AuGaGeTe3Se (P1)

AuGaGeTe3Se was built from AuGaGeSe4 (I-4; itself made from CuAlGeSe4 by substitution) by replacing 75% of the Se by Te in an ordered pattern.

How was it computed?
Structure relaxed by PBE in a DFT program. Relaxed separately: the machine-learned potential MACE-MPA-0.

Computing times, on virtual CPUs of a shared Intel Xeon (Granite Rapids) server
Method | k-points | One run
PBE | 6×6×6 | 4.1 min on 2 CPUs
MACE-MPA-0 | n/a | under 1 s on 1 CPU
One run is the wall time to compute the 7-atom cell from scratch, at fixed geometry with those k-points, plus any analysis of its bands, orbitals and charges, which differs between methods.

Spin-orbit coupling is left out of the properties listed below, though the crystal holds Te.

Where are the atoms?
The crystal is triclinic (P1). Its primitive cell in JSON:
{"lattice_angstrom": [[5.8804, -3.1249, -3.0931], [5.7746, 2.9646, 3.056], [-5.7945, -2.8994, 3.0281]], "species": ["Ga", "Ge", "Te", "Te", "Te", "Se", "Au"], "fractional": [[0.2601, 0.7409, 0.5084], [0.4981, 0.4962, 0.9865], [0.633, 0.1423, 0.0502], [0.1096, 0.5874, 0.9645], [0.8665, 0.8974, 0.4776], [0.3911, 0.3857, 0.5188], [0.9917, 0.0001, 0.9941]]}

Ga has 1 Se at 2.48 and 3 Te at 2.68 to 2.70 Å; Ge has 1 Se at 2.44 and 3 Te at 2.66 Å.

What is known of its stability?
At 0 K, MACE-MPA-0 finds no imaginary vibration in a supercell of 56 atoms. Its PBE energy of mixing from AuGaGeSe4 and AuGaGeTe4 in the I-4 structure is +4 meV/atom.

What does the calculation predict?
Method | Band gap (eV) | Formation energy (eV/atom) | Volume per atom (Å³) | Bulk modulus (GPa)
PBE | 0.28 | −0.201 | 30.50 | n/a
MACE-MPA-0 | n/a | −0.221 | 30.55 | 25

The PBE gap is so narrow that the bands may be crossed or inverted.